Relaxed structures: WMoN2

In WMoN2, every W atom was replaced by Ti, V or Zr. Each began in the structure of WMoN2, and the atoms and the lattice relaxed within its symmetry.

WMoN2 (Amm2), relaxed in r2SCAN:
{"group": "Amm2", "cell": {"a": 2.858, "b": 5.742, "c": 9.89}, "sites": [["Mo", "2a", 0, 0, 0.2525], ["Mo", "2b", 0.5, 0, 0.4964], ["N", "4d", 0, 0.2447, 0.0839], ["N", "4e", 0.5, 0.2356, 0.8332], ["W", "2a", 0, 0, 0.7491], ["W", "2b", 0.5, 0, 0.0012]]}

WMoN2 (Amm2), relaxed in PBEsol:
{"group": "Amm2", "cell": {"a": 2.847, "b": 5.702, "c": 9.849}, "sites": [["Mo", "2a", 0, 0, 0.2519], ["Mo", "2b", 0.5, 0, 0.4971], ["N", "4d", 0, 0.2457, 0.0837], ["N", "4e", 0.5, 0.2383, 0.8333], ["W", "2a", 0, 0, 0.7488], ["W", "2b", 0.5, 0, 0.0015]]}

WMoN2 (Amm2), relaxed in r2SCAN+D3(BJ)+SOC:
{"group": "Amm2", "cell": {"a": 2.847, "b": 5.731, "c": 9.856}, "sites": [["Mo", "2a", 0, 0, 0.2529], ["Mo", "2b", 0.5, 0, 0.4962], ["N", "4d", 0, 0.2447, 0.0839], ["N", "4e", 0.5, 0.2361, 0.8331], ["W", "2a", 0, 0, 0.749], ["W", "2b", 0.5, 0, 0.0012]]}

TiMoN2 (Amm2), relaxed in PBEsol:
{"group": "Amm2", "cell": {"a": 2.832, "b": 5.505, "c": 9.855}, "sites": [["Mo", "2a", 0, 0, 0.2518], ["Mo", "2b", 0.5, 0, 0.5], ["N", "4d", 0, 0.2489, 0.5837], ["N", "4e", 0.5, 0.2476, 0.3332], ["Ti", "2a", 0, 0, 0.7475], ["Ti", "2b", 0.5, 0, 0.0003]]}

TiMoN2 (Amm2), relaxed in r2SCAN+D3(BJ)+SOC:
{"group": "Amm2", "cell": {"a": 2.838, "b": 5.522, "c": 9.878}, "sites": [["Mo", "2a", 0, 0, 0.2522], ["Mo", "2b", 0.5, 0, 0.5001], ["N", "4d", 0, 0.2489, 0.5837], ["N", "4e", 0.5, 0.2474, 0.3332], ["Ti", "2a", 0, 0, 0.7473], ["Ti", "2b", 0.5, 0, 0.0001]]}

VMoN2 (Amm2), relaxed in PBEsol:
{"group": "Amm2", "cell": {"a": 2.789, "b": 5.433, "c": 9.651}, "sites": [["Mo", "2a", 0, 0, 0.2497], ["Mo", "2b", 0.5, 0, 0.501], ["N", "4d", 0, 0.2474, 0.0832], ["N", "4e", 0.5, 0.2402, 0.8333], ["V", "2a", 0, 0, 0.7507], ["V", "2b", 0.5, 0, 0.9989]]}

VMoN2 (Amm2), relaxed in r2SCAN+D3(BJ)+SOC:
{"group": "Amm2", "cell": {"a": 2.795, "b": 5.445, "c": 9.673}, "sites": [["Mo", "2a", 0, 0, 0.2497], ["Mo", "2b", 0.5, 0, 0.501], ["N", "4d", 0, 0.2474, 0.0832], ["N", "4e", 0.5, 0.2402, 0.8333], ["V", "2a", 0, 0, 0.7508], ["V", "2b", 0.5, 0, 0.9987]]}

ZrMoN2 (Amm2), relaxed in PBEsol:
{"group": "Amm2", "cell": {"a": 2.95, "b": 5.734, "c": 10.314}, "sites": [["Mo", "2a", 0, 0, 0.2565], ["Mo", "2b", 0.5, 0, 0.4967], ["N", "4d", 0, 0.2428, 0.5816], ["N", "4e", 0.5, 0.2342, 0.3341], ["Zr", "2a", 0, 0, 0.7447], ["Zr", "2b", 0.5, 0, 0.0039]]}

ZrMoN2 (Amm2), relaxed in r2SCAN+D3(BJ)+SOC:
{"group": "Amm2", "cell": {"a": 2.959, "b": 5.759, "c": 10.35}, "sites": [["Mo", "2a", 0, 0, 0.257], ["Mo", "2b", 0.5, 0, 0.4965], ["N", "4d", 0, 0.2428, 0.5816], ["N", "4e", 0.5, 0.2343, 0.3342], ["Zr", "2a", 0, 0, 0.7441], ["Zr", "2b", 0.5, 0, 0.004]]}

TiMoN2 (Amm2), held on the lattice of WMoN2, relaxed in r2SCAN:
{"group": "Amm2", "cell": {"a": 2.859, "b": 5.742, "c": 9.891}, "sites": [["Mo", "2a", 0, 0, 0.2524], ["Mo", "2b", 0.5, 0, 0.5005], ["N", "4d", 0, 0.2473, 0.5835], ["N", "4e", 0.5, 0.2436, 0.3333], ["Ti", "2a", 0, 0, 0.747], ["Ti", "2b", 0.5, 0, 0.9998]]}

TiMoN2 (Amm2), held on the lattice of WMoN2, relaxed in PBEsol:
{"group": "Amm2", "cell": {"a": 2.847, "b": 5.702, "c": 9.849}, "sites": [["Mo", "2a", 0, 0, 0.2519], ["Mo", "2b", 0.5, 0, 0.5004], ["N", "4d", 0, 0.2477, 0.5835], ["N", "4e", 0.5, 0.2446, 0.3333], ["Ti", "2a", 0, 0, 0.7474], ["Ti", "2b", 0.5, 0, 0.0001]]}

TiMoN2 (Amm2), held on the lattice of WMoN2, relaxed in r2SCAN+D3(BJ)+SOC:
{"group": "Amm2", "cell": {"a": 2.847, "b": 5.73, "c": 9.856}, "sites": [["Mo", "2a", 0, 0, 0.2522], ["Mo", "2b", 0.5, 0, 0.5005], ["N", "4d", 0, 0.2475, 0.5835], ["N", "4e", 0.5, 0.2441, 0.3333], ["Ti", "2a", 0, 0, 0.7472], ["Ti", "2b", 0.5, 0, 0.9998]]}
